Relaxed structures: MgZn3O4

In MgZn3O4, one Mg atom in 4 was replaced by La or Bi. All runs used one cell of 32 atoms, in which the atoms and the lattice relaxed.

La substituting for Mg in MgZn3O4 (Amm2), 1 in 4, relaxed in PBEsol (VASP):
{"group": "Imm2", "cell": {"a": 7.8, "b": 13.346, "c": 7.939}, "sites": [["La", "2b", 0, 0.5, 0.1993], ["Mg", "2a", 0, 0, 0.1686], ["Mg", "4d", 0, 0.2441, 0.1808], ["O", "4c", 0.1902, 0, 0.9905], ["O", "4c", 0.1941, 0.5, 0.9811], ["O", "4d", 0, 0.1207, 0.307], ["O", "4d", 0, 0.1252, 0.6788], ["O", "4d", 0, 0.3551, 0.3391], ["O", "4d", 0, 0.3728, 0.6912], ["O", "8e", 0.1804, 0.253, 0.0046], ["Zn", "2a", 0, 0, 0.8095], ["Zn", "2b", 0, 0.5, 0.8087], ["Zn", "4d", 0, 0.2464, 0.8194], ["Zn", "8e", 0.1764, 0.127, 0.489], ["Zn", "8e", 0.1859, 0.3701, 0.5159]]}

Bi substituting for Mg in MgZn3O4 (Amm2), 1 in 4, relaxed in PBEsol (VASP):
32
Lattice="0 0.1002 7.9427 0 -7.7971 -0.0987 6.6052 -3.8484 3.922" pbc="T T T"
Zn 0 -5.352 0.017
Bi 1.638 -8.259 1.432
O 0.004 -3.851 1.395
O 3.438 -7.652 2.53
Zn 1.638 -3.79 2.487
O 4.927 -10.212 3.908
Zn 3.306 -6.195 3.926
O 1.638 -5.181 3.934
O 5.01 -5.232 3.916
Zn 3.35 -9.096 4.037
O 1.638 -2.298 3.951
O 3.334 -7.606 5.355
Mg 4.89 -3.87 5.362
Mg 1.638 -3.765 5.369
Zn 1.638 -7.649 6.288
Zn 4.982 -7.621 6.419
O 0.003 -3.957 6.421
O 3.273 -3.957 6.421
O 6.443 -11.5 6.452
O 1.638 -1.55 7.431
Zn 3.352 -2.482 7.746
Zn 6.574 -10.043 7.848
O 4.871 -9.08 7.838
O 4.953 -6.263 7.929
O 1.638 -6.423 7.989
Zn 3.276 -5.252 7.96
Zn 6.531 -5.148 8.058
O 6.547 -11.455 9.277
Mg 4.991 -7.718 9.284
O 3.272 -3.751 9.338
Zn 4.899 -3.673 10.44
Zn 6.529 -6.33 11.668
